Relaxed structures: GeO2

A uniaxial stress strained GeO2 along [11-20]. Positive strain is tensile. The atoms and the rest of the lattice relaxed, so that the only stress is the imposed one.

GeO2 (P3121), -0.75% uniaxial strain along [11-20], relaxed in PBE (Quantum ESPRESSO):
{"group": "C2", "cell": {"a": 8.834, "b": 5.052, "c": 5.776, "beta": 90.01}, "sites": [["Ge", "2b", 0, 0.4542, 0.5], ["Ge", "4c", 0.2278, 0.7724, 0.1674], ["O", "4c", 0.0498, 0.6524, 0.2587], ["O", "4c", 0.1487, 0.2452, 0.5921], ["O", "4c", 0.1995, 0.1028, 0.0771]]}

GeO2 (P3121), +0.75% uniaxial strain along [11-20], relaxed in PBE (Quantum ESPRESSO):
{"group": "C2", "cell": {"a": 8.8, "b": 5.128, "c": 5.76, "beta": 90.02}, "sites": [["Ge", "2a", 0, 0.4569, 0], ["Ge", "4c", 0.2276, 0.7719, 0.666], ["O", "4c", 0.0491, 0.6521, 0.7576], ["O", "4c", 0.1497, 0.2512, 0.0907], ["O", "4c", 0.1977, 0.0963, 0.573]]}

GeO2 (P3121), +1.5% uniaxial strain along [11-20], relaxed in PBE (Quantum ESPRESSO):
{"group": "C2", "cell": {"a": 8.783, "b": 5.167, "c": 5.751, "beta": 90.05}, "sites": [["Ge", "2a", 0, 0.4584, 0], ["Ge", "4c", 0.2275, 0.7716, 0.6653], ["O", "4c", 0.0487, 0.652, 0.757], ["O", "4c", 0.1503, 0.2543, 0.09], ["O", "4c", 0.1968, 0.0929, 0.5707]]}

GeO2 (P3121), +1.5% uniaxial strain along [11-20], other dimensions held, relaxed in PBE (Quantum ESPRESSO):
{"group": "C2", "cell": {"a": 8.817, "b": 5.167, "c": 5.768, "beta": 90.0}, "sites": [["Ge", "2a", 0, 0.4587, 0], ["Ge", "4c", 0.2281, 0.7713, 0.6656], ["O", "4c", 0.0501, 0.6524, 0.7582], ["O", "4c", 0.1492, 0.2545, 0.0914], ["O", "4c", 0.1976, 0.0925, 0.5708]]}
